Relaxed structures: Cs2AgSbCl6

One point defect at a time was put into Cs2AgSbCl6: Cs vacancy; Cs interstitial. The perfect cell has 30 atoms. Its lattice was held, and the atoms relaxed.

A neutral Cs vacancy in Cs2AgSbCl6 (Fm-3m), 30-atom cell, relaxed in PBE (Quantum ESPRESSO):
{"group": "I-4m2", "cell": {"a": 7.668, "c": 32.534}, "sites": [["Ag", "2a", 0, 0, 0], ["Ag", "4e", 0, 0, 0.3317], ["Cl", "4e", 0, 0, 0.0815], ["Cl", "4e", 0, 0, 0.246], ["Cl", "4e", 0, 0, 0.4181], ["Cl", "8g", 0.2443, 0.2443, 0.5], ["Cl", "16j", 0.2414, 0.2504, 0.8353], ["Cs", "2d", 0, 0.5, 0.75], ["Cs", "4f", 0, 0.5, 0.0874], ["Cs", "4f", 0, 0.5, 0.5842], ["Sb", "2b", 0, 0, 0.5], ["Sb", "4e", 0, 0, 0.1677]]}

A neutral Cs interstitial in Cs2AgSbCl6 (Fm-3m), 30-atom cell, relaxed in PBE (Quantum ESPRESSO):
31
Lattice="-5.4223 -5.4223 0 -5.4223 5.4223 0 0 5.4223 -16.2668" pbc="T T T"
Cs -2.494 3.165 -14.559
Cs -8.23 2.696 -14.053
Cl -5.614 0.158 -13.781
Cl -5.26 4.045 -12.926
Cl -5.831 7.501 -12.135
Cs -3.723 1.349 -11.417
Cl -8.053 3.824 -10.833
Sb -5.458 5.045 -10.582
Cl -2.952 5.173 -10.582
Ag -5.386 -1.804 -10.338
Cl -5.266 2.978 -9.182
Cl -5.275 -0.296 -8.461
Cl -5.528 6.341 -8.099
Cs -8.167 2.955 -7.535
Cs -2.508 3.211 -7.399
Ag -5.339 5.801 -5.505
Sb -5.312 0.38 -5.398
Cl -2.662 0.361 -5.285
Cl -5.343 3.078 -5.341
Cl -8.014 0.391 -5.245
Cl -5.309 -2.256 -5.098
Cl -5.338 0.458 -2.902
Cl -5.222 5.736 -2.812
Cs -8.004 3.053 -2.74
Cs -2.596 3.089 -2.676
Cl -2.697 0.34 -0.351
Cl -5.26 2.965 -0.288
Sb -5.307 -5.124 -0.187
Cl -5.342 -2.409 -0.231
Ag -5.335 0.263 -0.148
Cl -7.937 0.217 0
